Relaxed structures: CdZn5S5Se

One point defect at a time was put into CdZn5S5Se: S vacancy (site 4 of 5); S vacancy (site 5 of 5); S interstitial. The perfect cell has 36 atoms. Its lattice was held, and the atoms relaxed.

CdZn5S5Se (Cm), relaxed in HSE06:
{"group": "Cm", "cell": {"a": 6.783, "b": 3.916, "c": 19.436, "beta": 96.68}, "sites": [["Cd", "2a", 0.2212, 0.5, 0.1633], ["S", "2a", 0.0703, 0.5, 0.7107], ["S", "2a", 0.1773, 0.5, 0.0319], ["S", "2a", 0.2923, 0.5, 0.3769], ["S", "2a", 0.4057, 0, 0.217], ["S", "2a", 0.4569, 0.5, 0.8709], ["Se", "2a", 0.1816, 0, 0.5448], ["Zn", "2a", 0.1108, 0.5, 0.8325], ["Zn", "2a", 0.2242, 0, 0.6724], ["Zn", "2a", 0.3327, 0.5, 0.4982], ["Zn", "2a", 0.4461, 0, 0.3385], ["Zn", "2a", 0.4976, 0.5, 0.9928]]}

CdZn5S5Se (Cm), relaxed in r2SCAN+D4:
{"group": "Cm", "cell": {"a": 6.711, "b": 3.874, "c": 19.291, "beta": 96.66}, "sites": [["Cd", "2a", 0.2209, 0.5, 0.1626], ["S", "2a", 0.0703, 0.5, 0.7106], ["S", "2a", 0.177, 0.5, 0.0311], ["S", "2a", 0.2925, 0.5, 0.3776], ["S", "2a", 0.4062, 0, 0.2182], ["S", "2a", 0.4567, 0.5, 0.8705], ["Se", "2a", 0.1817, 0, 0.5452], ["Zn", "2a", 0.1106, 0.5, 0.832], ["Zn", "2a", 0.2242, 0, 0.6724], ["Zn", "2a", 0.3328, 0.5, 0.4984], ["Zn", "2a", 0.4464, 0, 0.3393], ["Zn", "2a", 0.4973, 0.5, 0.992]]}

A neutral S vacancy (site 4 of 5) in CdZn5S5Se (Cm), 36-atom cell, relaxed in HSE06:
35
Lattice="-5.8738 -3.3913 0 -5.8738 3.3913 0 1.958 -1.1304 -19.3036" pbc="T T T"
S -7.814 0.009 -18.675
S -5.857 -3.373 -18.605
S -3.892 0.004 -18.603
Cd -7.812 0.014 -16.158
Cd -5.795 -3.281 -16.033
Cd -3.782 0.017 -16.031
S -5.817 1.166 -15.117
S -7.755 -2.156 -14.938
S -3.79 -2.244 -14.938
Zn -5.439 1.382 -12.877
Zn -3.66 -2.439 -12.535
Zn -7.861 -1.929 -12.53
S -5.849 -3.309 -11.99
S -3.831 -0.016 -11.99
Zn -8.03 -0.121 -10.25
Zn -4.025 -0.051 -9.633
Zn -0.098 -0.073 -9.633
Se -2.067 -1.314 -8.928
Se -6.082 -1.138 -8.926
Se -3.96 2.233 -8.835
Zn -5.979 -1.154 -6.434
Zn -2.031 -1.215 -6.435
Zn -3.962 2.234 -6.372
S -4.003 -2.284 -5.628
S -5.933 1.095 -5.628
S -2.019 1.064 -5.635
Zn -3.95 -2.271 -3.263
Zn -5.905 1.113 -3.269
Zn -1.982 1.105 -3.274
S -7.857 -0.018 -2.492
S -3.94 -0.008 -2.482
S -0.028 -0.019 -2.478
Zn -7.803 -0.001 -0.126
Zn -3.902 0.025 -0.121
Zn -0.001 -0.002 -0.113

A neutral S vacancy (site 4 of 5) in CdZn5S5Se (Cm), 36-atom cell, relaxed in PBEsol (doubtful: it relaxed to a cell whose proportions differ from the given one's by over 8%):
35
Lattice="-5.7969 -3.3469 -0.0003 -5.7969 3.3469 0.0003 1.9323 -1.1172 -19.0971" pbc="T T T"
S -7.712 0.007 -18.489
S -5.78 -3.329 -18.402
S -3.841 0.001 -18.404
Cd -7.72 0.002 -16.001
Cd -5.712 -3.231 -15.852
Cd -3.722 0.016 -15.854
S -5.748 1.143 -14.946
S -3.727 -2.216 -14.739
S -7.648 -2.122 -14.736
Zn -5.362 1.366 -12.73
Zn -3.574 -2.435 -12.363
Zn -7.761 -1.872 -12.359
S -5.768 -3.253 -11.852
S -3.768 -0.021 -11.851
Zn -7.934 -0.12 -10.205
Zn -3.982 -0.051 -9.529
Zn -0.103 -0.077 -9.529
Se -2.049 -1.319 -8.844
Se -6.029 -1.116 -8.843
Se -3.897 2.213 -8.746
Zn -2.007 -1.206 -6.374
Zn -5.908 -1.137 -6.375
Zn -3.909 2.205 -6.308
S -3.958 -2.253 -5.575
S -1.996 1.043 -5.584
S -5.855 1.08 -5.576
Zn -3.901 -2.241 -3.234
Zn -5.827 1.098 -3.241
Zn -1.957 1.089 -3.248
S -7.755 -0.02 -2.473
S -3.89 -0.008 -2.459
S -0.03 -0.02 -2.455
Zn -7.698 -0.003 -0.13
Zn -3.849 0.029 -0.12
Zn -0.005 -0.004 -0.114

A neutral S vacancy (site 4 of 5) in CdZn5S5Se (Cm), 36-atom cell, relaxed in r2SCAN:
35
Lattice="-5.8348 -3.3687 0 -5.8348 3.3687 0 1.9449 -1.1231 -19.228" pbc="T T T"
S -7.765 0.007 -18.619
S -5.82 -3.351 -18.537
S -3.869 0.002 -18.539
Cd -7.764 0.007 -16.108
Cd -5.749 -3.248 -15.964
Cd -3.743 0.016 -15.965
S -5.779 1.156 -15.041
S -3.75 -2.23 -14.839
S -7.698 -2.133 -14.836
Zn -5.388 1.381 -12.82
Zn -3.602 -2.445 -12.446
Zn -7.81 -1.887 -12.442
S -5.804 -3.283 -11.929
S -3.799 -0.015 -11.928
Zn -7.985 -0.12 -10.252
Zn -4.006 -0.05 -9.59
Zn -0.101 -0.076 -9.59
Se -2.06 -1.315 -8.898
Se -6.056 -1.128 -8.897
Se -3.931 2.222 -8.8
Zn -2.021 -1.212 -6.418
Zn -5.946 -1.146 -6.418
Zn -3.937 2.219 -6.352
S -3.982 -2.269 -5.612
S -5.896 1.087 -5.613
S -2.009 1.052 -5.62
Zn -3.928 -2.257 -3.26
Zn -5.868 1.104 -3.267
Zn -1.971 1.096 -3.273
S -7.807 -0.021 -2.492
S -3.917 -0.009 -2.48
S -0.032 -0.021 -2.476
Zn -7.752 -0.004 -0.139
Zn -3.877 0.027 -0.131
Zn -0.006 -0.004 -0.124

A neutral S vacancy (site 4 of 5) in CdZn5S5Se (Cm), 36-atom cell, relaxed in r2SCAN+D4:
35
Lattice="-5.8117 -3.3554 0 -5.8117 3.3554 0 1.9372 -1.1185 -19.1605" pbc="T T T"
S -7.736 0.006 -18.56
S -5.799 -3.338 -18.468
S -3.855 0.001 -18.47
Cd -7.739 0.004 -16.061
Cd -5.729 -3.235 -15.903
Cd -3.73 0.015 -15.905
S -5.765 1.147 -14.986
S -3.735 -2.224 -14.78
S -7.669 -2.122 -14.777
Zn -5.382 1.367 -12.767
Zn -3.574 -2.444 -12.398
Zn -7.78 -1.861 -12.394
S -5.781 -3.265 -11.889
S -3.781 -0.016 -11.889
Zn -7.946 -0.115 -10.223
Zn -0.098 -0.075 -9.56
Zn -3.988 -0.048 -9.559
Se -2.05 -1.311 -8.868
Se -6.033 -1.12 -8.867
Se -3.909 2.217 -8.771
Zn -2.011 -1.207 -6.397
Zn -5.921 -1.14 -6.397
Zn -3.92 2.211 -6.331
S -3.966 -2.258 -5.593
S -2 1.047 -5.603
S -5.871 1.083 -5.595
Zn -5.844 1.1 -3.257
Zn -1.963 1.091 -3.264
Zn -3.912 -2.248 -3.249
S -7.776 -0.021 -2.485
S -3.901 -0.008 -2.472
S -0.032 -0.021 -2.467
Zn -7.721 -0.006 -0.139
Zn -3.863 0.028 -0.13
Zn -0.01 -0.007 -0.123

A neutral S vacancy (site 5 of 5) in CdZn5S5Se (Cm), 36-atom cell, relaxed in HSE06:
35
Lattice="-5.8738 -3.3913 0 -5.8738 3.3913 0 1.958 -1.1304 -19.3036" pbc="T T T"
Zn -1.957 -1.538 -19.089
S -3.894 -0.042 -18.571
S -0.021 -0.042 -18.571
Cd -7.831 0.247 -16.877
Cd -5.861 -3.273 -15.938
Cd -3.929 0.119 -15.939
S -7.832 -1.915 -15.293
S -3.762 -2.224 -15.176
S -6.027 1.167 -15.175
Zn -7.833 -2.106 -12.919
Zn -3.883 -2.186 -12.841
Zn -5.907 1.205 -12.84
S -5.887 -3.293 -12.105
S -3.903 0.097 -12.102
S -7.832 0.083 -12.009
Zn -5.883 -3.348 -9.753
Zn -7.831 0.029 -9.679
Zn -3.908 0.041 -9.749
Se -9.806 -1.102 -8.791
Se -5.86 -1.104 -8.787
Se -1.956 -1.092 -8.785
Zn -5.87 -1.167 -6.318
Zn -1.955 -1.159 -6.317
Zn -3.922 2.226 -6.326
S -3.913 -2.298 -5.533
S -5.867 1.087 -5.53
S -1.968 1.093 -5.532
Zn -3.915 -2.282 -3.184
Zn -5.823 1.02 -3.178
Zn -2.009 1.022 -3.179
S -7.832 -0.078 -2.442
S 0 -0.077 -2.445
S -3.915 -0.114 -2.278
Zn -7.486 -0.236 -0.175
Zn -6.221 3.154 -0.178

A neutral S vacancy (site 5 of 5) in CdZn5S5Se (Cm), 36-atom cell, relaxed in PBEsol (doubtful: it relaxed to a cell whose proportions differ from the given one's by over 8%):
35
Lattice="-5.7969 -3.3469 -0.0003 -5.7969 3.3469 0.0003 1.9323 -1.1172 -19.0971" pbc="T T T"
Zn -1.932 -1.476 -18.924
S -3.826 -0.04 -18.362
S -0.037 -0.041 -18.362
Cd -7.728 0.189 -16.792
Cd -5.784 -3.254 -15.765
Cd -3.877 0.094 -15.766
S -7.729 -1.884 -15.132
S -3.675 -2.24 -15.036
S -5.985 1.106 -15.034
Zn -7.73 -2.092 -12.786
Zn -3.827 -2.178 -12.722
Zn -5.834 1.168 -12.719
S -5.808 -3.268 -11.993
S -3.853 0.078 -11.99
S -7.73 0.067 -11.877
Zn -5.805 -3.312 -9.665
Zn -3.858 0.032 -9.661
Zn -7.73 0.023 -9.572
Se -9.681 -1.097 -8.694
Se -5.781 -1.097 -8.69
Se -1.93 -1.078 -8.688
Zn -5.796 -1.145 -6.242
Zn -1.926 -1.135 -6.241
Zn -3.872 2.198 -6.248
S -3.86 -2.262 -5.475
S -5.793 1.08 -5.455
S -1.941 1.087 -5.457
Zn -3.864 -2.245 -3.153
Zn -5.758 1.027 -3.121
Zn -1.973 1.03 -3.122
S -7.739 -0.056 -2.392
S 0.01 -0.056 -2.396
S -3.864 -0.098 -2.253
Zn -7.463 -0.174 -0.123
Zn -6.065 3.172 -0.127

A neutral S vacancy (site 5 of 5) in CdZn5S5Se (Cm), 36-atom cell, relaxed in r2SCAN:
35
Lattice="-5.8348 -3.3687 0 -5.8348 3.3687 0 1.9449 -1.1231 -19.228" pbc="T T T"
Zn -1.945 -1.523 -19.03
S -3.863 -0.04 -18.501
S -0.027 -0.042 -18.5
Cd -7.779 0.227 -16.87
Cd -5.819 -3.257 -15.87
Cd -3.904 0.113 -15.871
S -7.779 -1.891 -15.223
S -3.714 -2.226 -15.11
S -6.009 1.142 -15.11
Zn -7.78 -2.093 -12.865
Zn -3.853 -2.176 -12.79
Zn -5.869 1.191 -12.789
S -5.847 -3.275 -12.057
S -3.877 0.093 -12.054
S -7.779 0.08 -11.95
Zn -5.844 -3.327 -9.719
Zn -3.882 0.039 -9.714
Zn -7.779 0.028 -9.635
Se -9.743 -1.096 -8.753
Se -5.819 -1.099 -8.749
Se -1.943 -1.083 -8.747
Zn -5.832 -1.158 -6.293
Zn -1.941 -1.148 -6.292
Zn -3.897 2.212 -6.3
S -3.887 -2.281 -5.513
S -5.829 1.082 -5.504
S -1.955 1.088 -5.506
Zn -3.89 -2.264 -3.178
Zn -5.788 1.019 -3.164
Zn -1.995 1.02 -3.165
S -7.785 -0.071 -2.429
S 0.003 -0.071 -2.432
S -3.89 -0.11 -2.27
Zn -7.449 -0.222 -0.17
Zn -6.165 3.148 -0.172

A neutral S vacancy (site 5 of 5) in CdZn5S5Se (Cm), 36-atom cell, relaxed in r2SCAN+D4:
35
Lattice="-5.8117 -3.3554 0 -5.8117 3.3554 0 1.9372 -1.1185 -19.1605" pbc="T T T"
Zn -1.937 -1.506 -18.983
S -3.839 -0.036 -18.435
S -0.035 -0.037 -18.434
Cd -7.748 0.191 -16.842
Cd -5.797 -3.259 -15.817
Cd -3.888 0.097 -15.818
S -7.748 -1.892 -15.172
S -3.688 -2.239 -15.071
S -5.996 1.116 -15.07
Zn -3.836 -2.18 -12.756
Zn -7.749 -2.094 -12.822
Zn -5.849 1.174 -12.754
S -5.823 -3.272 -12.023
S -3.862 0.082 -12.021
S -7.749 0.07 -11.908
Zn -5.82 -3.318 -9.692
Zn -3.867 0.035 -9.687
Zn -7.749 0.025 -9.6
Se -9.705 -1.097 -8.722
Se -5.796 -1.098 -8.717
Se -1.935 -1.079 -8.716
Zn -5.811 -1.147 -6.267
Zn -1.932 -1.137 -6.266
Zn -3.882 2.206 -6.274
S -3.871 -2.266 -5.496
S -5.807 1.084 -5.477
S -1.946 1.091 -5.479
Zn -3.874 -2.249 -3.17
Zn -5.77 1.029 -3.14
Zn -1.981 1.031 -3.141
S -7.759 -0.056 -2.406
S 0.009 -0.056 -2.409
S -3.875 -0.1 -2.264
Zn -7.469 -0.182 -0.138
Zn -6.092 3.174 -0.142

A neutral S interstitial in CdZn5S5Se (Cm), 36-atom cell, relaxed in HSE06:
37
Lattice="-5.8738 -3.3913 0 -5.8738 3.3913 0 1.958 -1.1304 -19.3036" pbc="T T T"
S -5.731 -3.421 -18.756
S -4.046 -0.087 -18.816
S -7.881 -1.034 -18.709
S -1.518 -2.562 -18.035
Cd -3.956 0.172 -16.3
Cd -5.862 -3.233 -16.225
Cd -7.837 0.257 -15.586
S -7.853 -2.164 -15.148
S -4.051 -1.996 -15.037
S -5.722 1.377 -14.993
Zn -7.843 -2.17 -12.804
Zn -3.969 -2.105 -12.717
Zn -5.823 1.285 -12.689
S -7.838 0.123 -12.081
S -5.897 -3.25 -11.987
S -3.9 0.131 -11.974
Zn -5.895 -3.291 -9.672
Zn -7.842 0.084 -9.75
Zn -3.912 0.096 -9.66
Se -1.965 -1.066 -8.818
Se -9.794 -1.026 -8.826
Se -5.891 -1.031 -8.823
Zn -9.8 -1.071 -6.387
Zn -5.889 -1.093 -6.384
Zn -1.974 -1.108 -6.38
S -7.855 -2.232 -5.692
S -5.874 1.165 -5.681
S -3.935 -2.213 -5.636
Zn -5.867 1.12 -3.359
Zn -1.993 1.112 -3.372
Zn -3.942 -2.26 -3.292
S -7.831 -0.014 -2.682
S -0.044 -0.014 -2.659
S -3.928 0.003 -2.543
Zn -7.738 -0.2 -0.393
Zn -6.052 3.209 -0.355
Zn -3.923 0.243 -0.226

A neutral S interstitial in CdZn5S5Se (Cm), 36-atom cell, relaxed in PBEsol (doubtful: it relaxed to a cell whose proportions differ from the given one's by over 8%):
37
Lattice="-5.7969 -3.3469 -0.0003 -5.7969 3.3469 0.0003 1.9323 -1.1172 -19.0971" pbc="T T T"
S -5.643 -3.418 -18.557
S -3.989 -0.134 -18.633
S -7.791 -1.105 -18.436
S -1.39 -2.562 -17.866
Cd -3.909 0.198 -16.158
Cd -5.802 -3.173 -16.065
Cd -7.74 0.298 -15.437
S -7.763 -2.107 -14.982
S -4.016 -1.938 -14.875
S -5.637 1.382 -14.819
Zn -7.749 -2.129 -12.67
Zn -3.922 -2.069 -12.581
Zn -5.755 1.276 -12.541
S -7.743 0.132 -11.954
S -5.829 -3.195 -11.858
S -3.854 0.137 -11.842
Zn -7.745 0.09 -9.653
Zn -5.823 -3.24 -9.573
Zn -3.864 0.1 -9.557
Se -9.67 -1.005 -8.726
Se -5.819 -1.009 -8.723
Se -1.942 -1.047 -8.717
Zn -9.671 -1.057 -6.314
Zn -5.813 -1.077 -6.312
Zn -1.946 -1.092 -6.306
S -7.751 -2.202 -5.629
S -3.884 -2.182 -5.578
S -5.796 1.151 -5.615
Zn -3.889 -2.227 -3.265
Zn -5.787 1.103 -3.318
Zn -1.967 1.098 -3.335
S -7.734 -0.012 -2.651
S -0.038 -0.012 -2.63
S -3.873 0.001 -2.522
Zn -7.67 -0.23 -0.393
Zn -5.949 3.135 -0.359
Zn -3.865 0.202 -0.228

A neutral S interstitial in CdZn5S5Se (Cm), 36-atom cell, relaxed in r2SCAN:
37
Lattice="-5.8348 -3.3687 0 -5.8348 3.3687 0 1.9449 -1.1231 -19.228" pbc="T T T"
S -4.024 -0.09 -18.775
S -5.673 -3.396 -18.713
S -7.827 -1.026 -18.617
S -1.518 -2.523 -17.941
Cd -3.941 0.176 -16.266
Cd -5.825 -3.21 -16.191
Cd -7.79 0.256 -15.486
S -7.807 -2.164 -15.072
S -4.045 -1.969 -14.959
S -5.674 1.379 -14.912
Zn -7.794 -2.162 -12.745
Zn -3.95 -2.09 -12.656
Zn -5.784 1.277 -12.625
S -7.79 0.121 -12.03
S -5.862 -3.229 -11.925
S -3.876 0.129 -11.912
Zn -7.791 0.082 -9.714
Zn -5.856 -3.27 -9.628
Zn -3.887 0.094 -9.614
Se -1.952 -1.061 -8.779
Se -9.728 -1.019 -8.786
Se -5.854 -1.024 -8.784
Zn -9.732 -1.066 -6.362
Zn -5.85 -1.087 -6.36
Zn -1.957 -1.103 -6.355
S -7.801 -2.221 -5.671
S -5.831 1.155 -5.659
S -3.908 -2.199 -5.621
Zn -5.822 1.108 -3.351
Zn -1.977 1.101 -3.365
Zn -3.912 -2.245 -3.294
S -7.78 -0.015 -2.683
S -0.035 -0.015 -2.66
S -3.897 -0.002 -2.537
Zn -7.703 -0.192 -0.41
Zn -5.989 3.188 -0.372
Zn -3.887 0.235 -0.235

A neutral S interstitial in CdZn5S5Se (Cm), 36-atom cell, relaxed in r2SCAN+D4:
37
Lattice="-5.8117 -3.3554 0 -5.8117 3.3554 0 1.9372 -1.1185 -19.1605" pbc="T T T"
S -5.648 -3.383 -18.651
S -4.008 -0.095 -18.714
S -7.8 -1.029 -18.533
S -1.501 -2.512 -17.872
Cd -3.927 0.181 -16.22
Cd -5.801 -3.195 -16.142
Cd -7.758 0.258 -15.422
S -7.776 -2.158 -15.02
S -4.032 -1.954 -14.909
S -5.646 1.379 -14.858
Zn -7.764 -2.156 -12.703
Zn -3.936 -2.082 -12.613
Zn -5.761 1.271 -12.577
S -7.76 0.119 -11.992
S -5.84 -3.216 -11.883
S -3.861 0.127 -11.869
Zn -7.761 0.081 -9.685
Zn -5.834 -3.257 -9.594
Zn -3.871 0.093 -9.579
Se -9.69 -1.014 -8.754
Se -5.833 -1.019 -8.752
Se -1.944 -1.059 -8.746
Zn -9.693 -1.061 -6.339
Zn -5.828 -1.082 -6.337
Zn -1.948 -1.099 -6.331
S -7.77 -2.212 -5.651
S -3.893 -2.189 -5.603
S -5.807 1.151 -5.638
Zn -1.97 1.097 -3.352
Zn -3.897 -2.234 -3.285
Zn -5.798 1.103 -3.337
S -7.751 -0.013 -2.676
S -0.034 -0.013 -2.652
S -3.88 -0.004 -2.528
Zn -7.682 -0.189 -0.41
Zn -5.961 3.174 -0.374
Zn -3.869 0.23 -0.235
